Relaxed structures: CaHgP

In CaHgP, a fraction x of the P atoms was replaced by As. Every composition used one cell of 9 atoms with 3 of these sites, and the atoms and the lattice relaxed.

CaHgP (P-62m), unstable to distortion according to a learned potential, relaxed in PBE (VASP):
{"group": "P-62m", "cell": {"a": 7.587, "c": 4.184}, "sites": [["Ca", "3g", 0, 0.5985, 0.5], ["Hg", "3f", 0, 0.2574, 0], ["P", "1b", 0, 0, 0.5], ["P", "2c", "1/3", "2/3", 0]]}

CaHgAs (P-62m), unstable to distortion according to a learned potential, relaxed in PBE (VASP):
{"group": "P-62m", "cell": {"a": 7.785, "c": 4.286}, "sites": [["As", "1b", 0, 0, 0.5], ["As", "2c", "1/3", "2/3", 0], ["Ca", "3g", 0, 0.5987, 0.5], ["Hg", "3f", 0, 0.258, 0]]}
